Relaxed structures: Fe6Pd5Ni

In Fe6Pd5Ni, every Fe atom was replaced by Al, Mn, Co or Ru. Each began in the structure of Fe6Pd5Ni, and the atoms and the lattice relaxed within its symmetry.

Fe6Pd5Ni (Immm), spin-polarized, relaxed in r2SCAN:
{"group": "Immm", "cell": {"a": 3.768, "b": 7.462, "c": 11.347}, "sites": [["Fe", "4g", 0, 0.2448, 0], ["Fe", "8l", 0, 0.2533, 0.3368], ["Ni", "2b", 0, 0.5, 0.5], ["Pd", "2c", 0, 0, 0.5], ["Pd", "4i", 0, 0, 0.162], ["Pd", "4j", 0, 0.5, 0.1679]]}

Al6Pd5Ni (Immm), relaxed in r2SCAN:
{"group": "Immm", "cell": {"a": 4.273, "b": 6.054, "c": 12.819}, "sites": [["Al", "4g", 0, 0.238, 0], ["Al", "8l", 0, 0.2565, 0.3382], ["Ni", "2b", 0, 0.5, 0.5], ["Pd", "2c", 0, 0, 0.5], ["Pd", "4i", 0, 0, 0.1698], ["Pd", "4j", 0, 0.5, 0.1667]]}

Al6Pd5Ni (Immm), relaxed in PBEsol:
{"group": "Immm", "cell": {"a": 4.262, "b": 6.04, "c": 12.783}, "sites": [["Al", "4g", 0, 0.2384, 0], ["Al", "8l", 0, 0.2563, 0.3381], ["Ni", "2b", 0, 0.5, 0.5], ["Pd", "2c", 0, 0, 0.5], ["Pd", "4i", 0, 0, 0.17], ["Pd", "4j", 0, 0.5, 0.1666]]}

Mn6Pd5Ni (Immm), spin-polarized, not the ground state, relaxed in PBEsol:
{"group": "Immm", "cell": {"a": 4.108, "b": 6.647, "c": 12.317}, "sites": [["Mn", "4g", 0, 0.2379, 0], ["Mn", "8l", 0, 0.2561, 0.3368], ["Ni", "2b", 0, 0.5, 0.5], ["Pd", "2c", 0, 0, 0.5], ["Pd", "4i", 0, 0, 0.1684], ["Pd", "4j", 0, 0.5, 0.1648]]}

Co6Pd5Ni (Immm), spin-polarized, relaxed in PBEsol (doubtful: it relaxed to a cell whose proportions differ from the given one's by over 8%):
{"group": "Immm", "cell": {"a": 3.654, "b": 7.37, "c": 10.998}, "sites": [["Co", "4g", 0, 0.2465, 0], ["Co", "8l", 0, 0.2524, 0.3363], ["Ni", "2b", 0, 0.5, 0.5], ["Pd", "2c", 0, 0, 0.5], ["Pd", "4i", 0, 0, 0.1598], ["Pd", "4j", 0, 0.5, 0.1688]]}

Ru6Pd5Ni (Immm), relaxed in PBEsol:
{"group": "Immm", "cell": {"a": 3.744, "b": 7.751, "c": 11.246}, "sites": [["Ni", "2b", 0, 0.5, 0.5], ["Pd", "2c", 0, 0, 0.5], ["Pd", "4i", 0, 0, 0.1629], ["Pd", "4j", 0, 0.5, 0.1676], ["Ru", "4g", 0, 0.2447, 0], ["Ru", "8l", 0, 0.2531, 0.3361]]}

Al6Pd5Ni (Immm), held on the lattice of Fe6Pd5Ni, relaxed in r2SCAN:
{"group": "Immm", "cell": {"a": 3.769, "b": 7.462, "c": 11.346}, "sites": [["Al", "4g", 0, 0.2452, 0], ["Al", "8l", 0, 0.2533, 0.3355], ["Ni", "2b", 0, 0.5, 0.5], ["Pd", "2c", 0, 0, 0.5], ["Pd", "4i", 0, 0, 0.1595], ["Pd", "4j", 0, 0.5, 0.1693]]}

Al6Pd5Ni (Immm), held on the lattice of Fe6Pd5Ni, relaxed in PBEsol:
{"group": "Immm", "cell": {"a": 3.714, "b": 7.412, "c": 11.167}, "sites": [["Al", "4g", 0, 0.2457, 0], ["Al", "8l", 0, 0.253, 0.3353], ["Ni", "2b", 0, 0.5, 0.5], ["Pd", "2c", 0, 0, 0.5], ["Pd", "4i", 0, 0, 0.1596], ["Pd", "4j", 0, 0.5, 0.1693]]}
